Crystal record: Sc3In2N5 (Immm)

The starting structure is that of ScN (Fm-3m), with 2/5 of the Sc replaced by In in one ordered arrangement.

Method
LDA: plane-wave DFT (Quantum ESPRESSO), gave the structure
mBJ: DFT with a model potential (VASP), at the LDA geometry
PET-OMat-S: machine-learned potential, relaxed for itself
rev-vdW-DF2: plane-wave DFT (VASP), at the LDA geometry

Computing times, on virtual CPUs of a shared server
Method | k-points | One run
LDA (Quantum ESPRESSO) | 7×7×7 | 2.2 min on 6 CPUs
rev-vdW-DF2 (VASP) | 7×7×7 | not given
mBJ (VASP) | 7×7×7 | not given
PET-OMat-S | n/a | under 1 s on 1 CPU
One run is the wall time to compute the 10-atom cell from scratch, at fixed geometry with those k-points, plus any analysis of its bands, orbitals and charges, which differs between methods.

Properties
Property | Method and value
Band gap (eV) | LDA gives 0.89, mBJ gives 1.90, rev-vdW-DF2 gives 0.98
Formation energy (eV/atom) | LDA gives −1.360, PET-OMat-S gives −1.035
Volume per atom (Å³) | LDA gives 11.42, PET-OMat-S gives 12.14
Bulk modulus (GPa) | PET-OMat-S gives 179
Harmonic-mean electron mass (m_e) | mBJ gives 0.438
Harmonic-mean hole mass (m_e) | mBJ gives 0.60

In LDA the gap is indirect; the valence edge is mainly N p; the conduction edge is mainly Sc d. Local-orbital PBE in the program CP2K disagrees on the harmonic-mean electron mass, giving 0.300 m_e.

Stability
At 0 K, PET-OMat-S finds no imaginary vibration in a supercell of 80 atoms.

Structure
The crystal is orthorhombic, Immm (No. 71), with a = 3.189 Å, b = 4.519 Å, c = 15.844 Å. Its sites are N 4j (0, 1/2, 0.0992), 4j (1/2, 0, 0.2068), 2b (1/2, 0, 0); Sc 4i (0, 0, 0.3000), 2c (0, 0, 1/2); In 4i (0, 0, 0.1021). Sc has 6 N at 2.17 to 2.26 Å; In has 6 N at 2.26 to 2.30 Å.